Trigonal YTaN2 from first principles

The starting structure is a calculated one from the Alexandria database (agm002291033).

We optimised the atoms and lattice with plane-wave r2SCAN in our DFT code, keeping the symmetry. For comparison we relaxed it with the hybrid HSE06 (our DFT code).

Computing times, on virtual CPUs of a shared AMD EPYC server
Method | k-points | One run
r2SCAN (our DFT code) | 12×12×12 | 36 s on 1 CPU
r2SCAN (VASP) | 12×12×12 | not given
r2SCAN+SOC (our DFT code) | 12×12×12 | 77 s on 1 CPU
HSE12s+SOC (our DFT code) | 10×10×10 | 2.1 min on 12 CPUs
HSE06 (our DFT code) | 10×10×10 | 37 s on 4 CPUs
RPA@r2SCAN (VASP) | n/a | not given
One run is the wall time to compute the 4-atom cell from scratch, at fixed geometry with those k-points, plus any analysis of its bands, orbitals and charges, which differs between methods. The RPA's time for a cell covers about twenty starts of its program, on the primitive cell and several k-meshes, which count as one run.

The plasma energy is the unscreened one, from the bands' slopes on the Fermi surface, which was sampled on a fine grid of its own, and not on the k-mesh. It is not the plasmon's energy, which is shifted by transitions between bands. Among metals that have been measured, Drude fits to optical data mostly come within 10% of such values for simple and noble metals. They are up to about 40% lower for transition metals and their compounds, and lower still for strongly correlated ones. The mean over directions is a root mean square. Spin-orbit coupling can matter with Ta: in tests on metals with 5d elements, it lowered the plasma energy by 5% typically and 17% at most. The product ρλ of resistivity and mean free path follows from the Fermi surface alone, which was sampled on a fine grid of its own, and not on the k-mesh. It assumes one mean free path λ for all electrons, and gives neither ρ nor λ by itself. The smaller it is, the less resistivity a thin film's or wire's surfaces add. As a guide to real films it is rough: among metals that have been measured, fits to resistivity against thickness match it for some, and are larger for most, at times tenfold. The mean over directions is a harmonic one, and can be far from the value in any one direction: here the values in the basal plane and along c differ by a factor of up to 1.6. Spin-orbit coupling can matter with Ta: in tests on W and Pt, it raised ρλ by 10 to 25%. HSE06 tends to make a metal's bands too wide and its moments too large, so a GGA is often nearer to measurement.

The crystal is trigonal (R-3m). Its primitive cell in POSCAR format:
YTaN2
1.0
1.6171 2.801 0
-1.6171 2.801 0
0 -1.8673 5.3667
N Y Ta
2 1 1
Direct
0.2401 0.2401 0.7203
0.7599 0.7599 0.2797
0 0 0
0.5 0.5 0.5

Method | Formation energy (eV/atom) | Volume per atom (Å³) | Drude plasma energy (mean over directions), in eV | Resistivity times mean free path, ρλ (mean over directions), in 10⁻¹⁶ Ω m²
r2SCAN | −1.557 | 12.15 | 5.87 | 10.6
HSE06 | −1.449 | 12.01 | n/a | n/a

It has no band gap in r2SCAN, and the states at the Fermi level are mainly Ta d. It has none in HSE12s+SOC or HSE06 either.

At 0 K, PBEsol in our DFT code finds no imaginary vibration in a supercell of 500 atoms. The RPA's numerical error is about 5 meV per atom in a crystal with a clear gap and 15 in one without, or at times three times that, so it doesn't resolve smaller differences. In RPA@r2SCAN (VASP), at the r2SCAN geometry, this crystal's formation energy from the elements is −1.492 eV/atom.